Relaxed structures: InGaP2

In InGaP2, a fraction x of the In atoms was replaced by Al. Every composition used one cell of 12 atoms with 3 of these sites, and the atoms and the lattice relaxed.

AlIn2Ga3P6 (Cm), relaxed in r2SCAN:
{"group": "Cm", "cell": {"a": 13.342, "b": 3.939, "c": 11.299, "beta": 115.98}, "sites": [["Al", "2a", 0.4132, 0.5, 0.5296], ["Ga", "2a", 0.0819, 0.5, 0.8471], ["Ga", "2a", 0.0852, 0, 0.4868], ["Ga", "2a", 0.2506, 0.5, 0.8043], ["In", "2a", 0.2424, 0, 0.19], ["In", "2a", 0.4263, 0, 0.1427], ["P", "2a", 0.0728, 0, 0.9645], ["P", "2a", 0.0949, 0.5, 0.3689], ["P", "2a", 0.2435, 0.5, 0.3324], ["P", "2a", 0.2567, 0, 0.6851], ["P", "2a", 0.4092, 0, 0.6495], ["P", "2a", 0.4232, 0.5, 0.9992]]}

AlIn2Ga3P6 (Cm), relaxed in PBEsol:
{"group": "Cm", "cell": {"a": 13.301, "b": 3.924, "c": 11.25, "beta": 116.01}, "sites": [["Al", "2a", 0.4138, 0.5, 0.5297], ["Ga", "2a", 0.082, 0.5, 0.8473], ["Ga", "2a", 0.0855, 0, 0.4865], ["Ga", "2a", 0.2502, 0.5, 0.8041], ["In", "2a", 0.2424, 0, 0.1899], ["In", "2a", 0.4262, 0, 0.1427], ["P", "2a", 0.073, 0, 0.9647], ["P", "2a", 0.0946, 0.5, 0.3687], ["P", "2a", 0.2437, 0.5, 0.3321], ["P", "2a", 0.2565, 0, 0.6851], ["P", "2a", 0.4093, 0, 0.6498], ["P", "2a", 0.4228, 0.5, 0.9994]]}

Al2InGa3P6 (Cm), relaxed in r2SCAN:
{"group": "Cm", "cell": {"a": 13.235, "b": 3.893, "c": 11.139, "beta": 116.15}, "sites": [["Al", "2a", 0.4105, 0.5, 0.5278], ["Al", "2a", 0.4334, 0, 0.1418], ["Ga", "2a", 0.0791, 0.5, 0.8496], ["Ga", "2a", 0.0813, 0, 0.4811], ["Ga", "2a", 0.2497, 0.5, 0.8094], ["In", "2a", 0.2542, 0, 0.1879], ["P", "2a", 0.0725, 0, 0.9693], ["P", "2a", 0.0898, 0.5, 0.3578], ["P", "2a", 0.2427, 0.5, 0.3273], ["P", "2a", 0.2544, 0, 0.6855], ["P", "2a", 0.4074, 0, 0.6498], ["P", "2a", 0.4248, 0.5, 0.0126]]}

Al2InGa3P6 (Cm), relaxed in PBEsol:
{"group": "Cm", "cell": {"a": 13.2, "b": 3.88, "c": 11.102, "beta": 116.19}, "sites": [["Al", "2a", 0.4112, 0.5, 0.5279], ["Al", "2a", 0.4331, 0, 0.1418], ["Ga", "2a", 0.0793, 0.5, 0.8497], ["Ga", "2a", 0.0816, 0, 0.481], ["Ga", "2a", 0.2495, 0.5, 0.8093], ["In", "2a", 0.2539, 0, 0.1879], ["P", "2a", 0.0728, 0, 0.9695], ["P", "2a", 0.0898, 0.5, 0.3581], ["P", "2a", 0.2429, 0.5, 0.327], ["P", "2a", 0.2541, 0, 0.6855], ["P", "2a", 0.4075, 0, 0.6501], ["P", "2a", 0.4244, 0.5, 0.0121]]}

AlGaP2 (Cm), relaxed in r2SCAN:
{"group": "Cm", "cell": {"a": 13.106, "b": 3.853, "c": 10.995, "beta": 116.2}, "sites": [["Al", "2a", 0.2451, 0, 0.1883], ["Al", "2a", 0.4115, 0.5, 0.5228], ["Al", "2a", 0.4232, 0, 0.1442], ["Ga", "2a", 0.0828, 0.5, 0.8543], ["Ga", "2a", 0.0845, 0, 0.4796], ["Ga", "2a", 0.2524, 0.5, 0.8111], ["P", "2a", 0.0771, 0, 0.9788], ["P", "2a", 0.0906, 0.5, 0.3545], ["P", "2a", 0.242, 0.5, 0.3147], ["P", "2a", 0.2563, 0, 0.6857], ["P", "2a", 0.4098, 0, 0.6493], ["P", "2a", 0.4247, 0.5, 0.0168]]}

AlGaP2 (Cm), relaxed in PBEsol:
{"group": "Cm", "cell": {"a": 13.085, "b": 3.841, "c": 10.967, "beta": 116.27}, "sites": [["Al", "2a", 0.2451, 0, 0.1882], ["Al", "2a", 0.4118, 0.5, 0.5227], ["Al", "2a", 0.4232, 0, 0.1442], ["Ga", "2a", 0.0828, 0.5, 0.8543], ["Ga", "2a", 0.0848, 0, 0.4796], ["Ga", "2a", 0.2522, 0.5, 0.8111], ["P", "2a", 0.0771, 0, 0.9784], ["P", "2a", 0.0906, 0.5, 0.3549], ["P", "2a", 0.2419, 0.5, 0.3147], ["P", "2a", 0.2561, 0, 0.6858], ["P", "2a", 0.4099, 0, 0.6495], ["P", "2a", 0.4246, 0.5, 0.0166]]}
